Relaxed structures: Cd7Si

A uniaxial stress strained Cd7Si along [001]. Positive strain is tensile. The atoms and the rest of the lattice relaxed, so that the only stress is the imposed one.

Cd7Si (P4/mmm), -0.5% uniaxial strain along [001], relaxed in PBEsol (VASP) (doubtful: the k-mesh, or the interpolation on it, may be too coarse):
{"group": "P4/mmm", "cell": {"a": 4.331, "c": 8.715}, "sites": [["Cd", "1a", 0, 0, 0], ["Cd", "1c", 0.5, 0.5, 0], ["Cd", "1d", 0.5, 0.5, 0.5], ["Cd", "4i", 0, 0.5, 0.2538], ["Si", "1b", 0, 0, 0.5]]}

Cd7Si (P4/mmm), +0.5% uniaxial strain along [001], relaxed in PBEsol (VASP) (doubtful: the k-mesh, or the interpolation on it, may be too coarse):
{"group": "P4/mmm", "cell": {"a": 4.318, "c": 8.803}, "sites": [["Cd", "1a", 0, 0, 0], ["Cd", "1c", 0.5, 0.5, 0], ["Cd", "1d", 0.5, 0.5, 0.5], ["Cd", "4i", 0, 0.5, 0.2541], ["Si", "1b", 0, 0, 0.5]]}

Cd7Si (P4/mmm), +1% uniaxial strain along [001], relaxed in PBEsol (VASP) (doubtful: the k-mesh, or the interpolation on it, may be too coarse):
{"group": "P4/mmm", "cell": {"a": 4.312, "c": 8.847}, "sites": [["Cd", "1a", 0, 0, 0], ["Cd", "1c", 0.5, 0.5, 0], ["Cd", "1d", 0.5, 0.5, 0.5], ["Cd", "4i", 0, 0.5, 0.2543], ["Si", "1b", 0, 0, 0.5]]}

Cd7Si (P4/mmm), +1% uniaxial strain along [001], relaxed in r2SCAN (VASP) (doubtful: the k-mesh, or the interpolation on it, may be too coarse):
{"group": "P4/mmm", "cell": {"a": 4.361, "c": 8.945}, "sites": [["Cd", "1a", 0, 0, 0], ["Cd", "1c", 0.5, 0.5, 0], ["Cd", "1d", 0.5, 0.5, 0.5], ["Cd", "4i", 0, 0.5, 0.2542], ["Si", "1b", 0, 0, 0.5]]}

Cd7Si (P4/mmm), +1% uniaxial strain along [001], other dimensions held, relaxed in PBEsol (VASP) (doubtful: the k-mesh, or the interpolation on it, may be too coarse):
{"group": "P4/mmm", "cell": {"a": 4.324, "c": 8.847}, "sites": [["Cd", "1a", 0, 0, 0], ["Cd", "1c", 0.5, 0.5, 0], ["Cd", "1d", 0.5, 0.5, 0.5], ["Cd", "4i", 0, 0.5, 0.2544], ["Si", "1b", 0, 0, 0.5]]}
